Relaxed structures: NbMo2Si6

One point defect at a time was put into NbMo2Si6: Si vacancy (next to 4 Mo, 1 Nb and 5 Si); Nb-on-Mo antisite. The perfect cell has 36 atoms. Its lattice was held, and the atoms relaxed.

NbMo2Si6 (C222), relaxed in r2SCAN+D3(BJ):
{"group": "C222", "cell": {"a": 4.657, "b": 8.008, "c": 6.507}, "sites": [["Mo", "4k", 0.25, 0.25, 0.6649], ["Nb", "2a", 0, 0, 0], ["Si", "4g", 0, 0.3377, 0], ["Si", "8l", 0.2419, 0.4181, 0.3347]]}

A neutral Si vacancy (next to 4 Mo, 1 Nb and 5 Si) in NbMo2Si6 (C222), 36-atom cell, relaxed in r2SCAN:
35
Lattice="-4.6827 0 -6.5379 4.6827 0 -6.5379 -4.6827 -8.0514 0" pbc="T T T"
Si -3.339 -7.453 -10.887
Si -3.592 -4.691 -10.889
Si -1.125 -3.356 -10.878
Si -1.227 -0.637 -10.88
Si 1.254 -0.673 -8.761
Si -5.908 -7.389 -8.735
Mo -3.528 -6.046 -8.72
Si -1.129 -4.711 -8.72
Si -3.559 -3.37 -8.727
Si 1.112 -3.365 -8.717
Mo -1.179 -2.013 -8.714
Si -3.487 -0.693 -8.713
Nb -4.681 -8.045 -6.575
Si -2.334 -6.784 -6.565
Si -4.682 -5.306 -6.554
Nb -0.007 -8.034 -6.532
Si -7.005 -6.794 -6.501
Si -0.005 -5.311 -6.532
Nb -2.337 -4.029 -6.533
Si -4.677 -2.739 -6.538
Si -0.017 -2.688 -6.518
Si 2.341 -1.272 -6.531
Si -2.3 -1.26 -6.438
Mo -5.846 -5.977 -4.365
Mo -1.192 -6.034 -4.369
Si -1.14 -3.156 -4.363
Mo -3.563 -2.045 -4.365
Mo 1.235 -2.045 -4.359
Si -3.601 -7.453 -4.322
Si -3.537 -4.701 -4.341
Si -5.883 -7.484 -2.344
Mo -3.5 -6.037 -2.165
Si -1.13 -4.666 -2.224
Mo -1.169 -2.031 -2.102
Nb -2.344 -4.03 -0.001

A neutral Si vacancy (next to 4 Mo, 1 Nb and 5 Si) in NbMo2Si6 (C222), 36-atom cell, relaxed in PBEsol:
35
Lattice="-4.668 0 -6.525 4.668 0 -6.525 -4.668 -8.0317 0" pbc="T T T"
Si -3.329 -7.439 -10.867
Si -3.577 -4.68 -10.868
Si -1.128 -3.349 -10.855
Si -1.217 -0.633 -10.858
Si -5.883 -7.369 -8.719
Mo -3.517 -6.031 -8.706
Si -1.132 -4.704 -8.702
Si -3.542 -3.362 -8.71
Si 1.114 -3.359 -8.702
Mo -1.175 -2.008 -8.694
Si -3.475 -0.693 -8.69
Si 1.238 -0.672 -8.737
Nb -4.667 -8.025 -6.557
Si -2.328 -6.762 -6.551
Nb -0.007 -8.014 -6.521
Si -6.984 -6.765 -6.495
Si -4.667 -5.299 -6.542
Si -0.005 -5.305 -6.519
Nb -2.33 -4.019 -6.521
Si -4.661 -2.724 -6.525
Si -0.012 -2.681 -6.507
Si 2.334 -1.274 -6.517
Si -2.288 -1.258 -6.414
Mo -5.829 -5.962 -4.358
Mo -1.187 -6.019 -4.359
Si -1.143 -3.141 -4.356
Mo -3.552 -2.038 -4.352
Si -3.6 -7.438 -4.311
Si -3.519 -4.691 -4.334
Mo 1.228 -2.037 -4.348
Si -5.859 -7.473 -2.35
Mo -3.491 -6.023 -2.164
Si -1.132 -4.652 -2.223
Mo -1.167 -2.024 -2.103
Nb -2.336 -4.018 -0.002

A neutral Si vacancy (next to 4 Mo, 1 Nb and 5 Si) in NbMo2Si6 (C222), 36-atom cell, relaxed in r2SCAN+D3(BJ):
35
Lattice="-4.6566 0 -6.5072 4.6566 0 -6.5072 -4.6566 -8.0081 0" pbc="T T T"
Si -3.318 -7.414 -10.836
Si -3.571 -4.666 -10.838
Si -1.118 -3.338 -10.826
Si -1.219 -0.633 -10.829
Si -5.873 -7.349 -8.692
Mo -3.509 -6.014 -8.679
Si -1.124 -4.687 -8.678
Si -3.54 -3.352 -8.686
Si 1.105 -3.347 -8.676
Mo -1.173 -2.002 -8.672
Si -3.467 -0.689 -8.672
Si 1.244 -0.669 -8.716
Nb -4.656 -8.002 -6.536
Nb -0.007 -7.991 -6.502
Si -6.968 -6.755 -6.473
Si -2.322 -6.747 -6.535
Si -4.656 -5.278 -6.523
Si -0.005 -5.284 -6.501
Nb -2.325 -4.007 -6.503
Nb 2.325 -4.007 -6.508
Si -4.65 -2.722 -6.509
Si -0.017 -2.675 -6.487
Si 2.329 -1.265 -6.5
Si -2.289 -1.255 -6.41
Si -3.576 -7.411 -4.301
Mo -1.186 -6.001 -4.348
Mo -5.813 -5.946 -4.347
Si -3.517 -4.675 -4.321
Si -1.134 -3.144 -4.342
Mo -3.54 -2.032 -4.343
Mo 1.225 -2.032 -4.339
Si -5.85 -7.445 -2.337
Mo -3.481 -6.004 -2.155
Si -1.125 -4.641 -2.213
Mo -1.163 -2.018 -2.097

A neutral Nb-on-Mo antisite in NbMo2Si6 (C222), 36-atom cell, relaxed in r2SCAN:
36
Lattice="-4.6827 0 -6.5379 4.6827 0 -6.5379 -4.6827 -8.0514 0" pbc="T T T"
Si -3.467 -7.415 -10.893
Si -3.557 -4.662 -10.893
Si -1.131 -3.362 -10.886
Si -1.21 -0.664 -10.886
Si -5.914 -7.399 -8.727
Si -1.2 -7.408 -8.722
Nb -3.512 -6.039 -8.717
Si -5.824 -4.669 -8.722
Si -1.11 -4.678 -8.727
Si 1.137 -3.366 -8.726
Si -3.562 -3.35 -8.735
Mo -1.171 -2.013 -8.72
Si -3.478 -0.66 -8.726
Si 1.22 -0.676 -8.735
Nb -4.685 -8.042 -6.547
Si -2.322 -6.761 -6.522
Si -7.031 -6.739 -6.536
Si -4.702 -5.316 -6.522
Si 0.007 -5.338 -6.536
Nb -2.339 -4.035 -6.547
Nb 2.333 -4.018 -6.528
Si -4.686 -2.722 -6.539
Si 0.001 -2.728 -6.541
Si -2.342 -1.298 -6.541
Si 2.345 -1.304 -6.539
Nb -4.674 -0.008 -6.528
Si -1.135 -3.359 -4.355
Mo -3.505 -2.03 -4.357
Mo 1.164 -1.995 -4.357
Si -1.206 -0.667 -4.355
Si -3.473 -7.393 -4.35
Mo -5.858 -6.039 -4.343
Mo -1.166 -6.039 -4.343
Si -3.551 -4.684 -4.35
Mo -3.512 -6.039 -2.202
Mo -1.171 -2.013 -2.19

A neutral Nb-on-Mo antisite in NbMo2Si6 (C222), 36-atom cell, relaxed in PBEsol:
36
Lattice="-4.668 0 -6.525 4.668 0 -6.525 -4.668 -8.0317 0" pbc="T T T"
Si -3.461 -7.394 -10.872
Si -3.541 -4.654 -10.872
Si -1.132 -3.353 -10.865
Si -1.202 -0.663 -10.865
Si -5.888 -7.38 -8.71
Si -1.194 -7.387 -8.704
Nb -3.501 -6.024 -8.7
Si -5.808 -4.66 -8.704
Si -1.114 -4.668 -8.71
Si 1.136 -3.357 -8.709
Si -3.544 -3.343 -8.717
Mo -1.167 -2.008 -8.704
Si -3.47 -0.659 -8.709
Si 1.21 -0.673 -8.717
Nb -4.671 -8.024 -6.533
Si -7.008 -6.721 -6.524
Si -2.318 -6.739 -6.509
Si -4.684 -5.308 -6.509
Si 0.006 -5.327 -6.524
Nb -2.331 -4.024 -6.533
Nb 2.326 -4.008 -6.516
Si -4.671 -2.712 -6.526
Si 0 -2.716 -6.527
Si -2.334 -1.299 -6.527
Si 2.337 -1.303 -6.526
Nb -4.66 -0.008 -6.516
Si -3.467 -7.374 -4.341
Mo -5.839 -6.023 -4.336
Mo -1.163 -6.024 -4.336
Si -3.535 -4.673 -4.341
Si -1.135 -3.351 -4.345
Mo -3.495 -2.024 -4.348
Mo 1.161 -1.992 -4.348
Si -1.199 -0.665 -4.345
Mo -3.501 -6.024 -2.196
Mo -1.167 -2.008 -2.185

A neutral Nb-on-Mo antisite in NbMo2Si6 (C222), 36-atom cell, relaxed in r2SCAN+D3(BJ):
36
Lattice="-4.6566 0 -6.5072 4.6566 0 -6.5072 -4.6566 -8.0081 0" pbc="T T T"
Si -3.448 -7.375 -10.842
Si -3.537 -4.637 -10.842
Si -1.125 -3.344 -10.835
Si -1.203 -0.66 -10.835
Si -5.88 -7.359 -8.686
Si -1.193 -7.367 -8.68
Nb -3.492 -6.006 -8.676
Si -1.105 -4.653 -8.686
Si -5.792 -4.645 -8.68
Si -3.541 -3.332 -8.693
Si 1.13 -3.348 -8.685
Mo -1.164 -2.002 -8.679
Si -3.458 -0.656 -8.685
Si 1.213 -0.672 -8.693
Nb -4.659 -7.999 -6.516
Si -6.992 -6.703 -6.506
Si -2.31 -6.724 -6.492
Si -4.675 -5.288 -6.492
Si 0.007 -5.309 -6.506
Nb -2.326 -4.013 -6.516
Nb 2.32 -3.996 -6.497
Si -4.66 -2.707 -6.508
Si 0.001 -2.713 -6.51
Si -2.329 -1.291 -6.51
Si 2.332 -1.297 -6.508
Nb -4.649 -0.008 -6.497
Si -3.454 -7.354 -4.33
Mo -5.825 -6.006 -4.324
Mo -1.16 -6.006 -4.324
Si -3.531 -4.658 -4.33
Si -1.128 -3.341 -4.334
Mo -3.486 -2.019 -4.337
Mo 1.158 -1.985 -4.337
Si -1.2 -0.663 -4.334
Mo -3.492 -6.006 -2.191
Mo -1.164 -2.002 -2.179
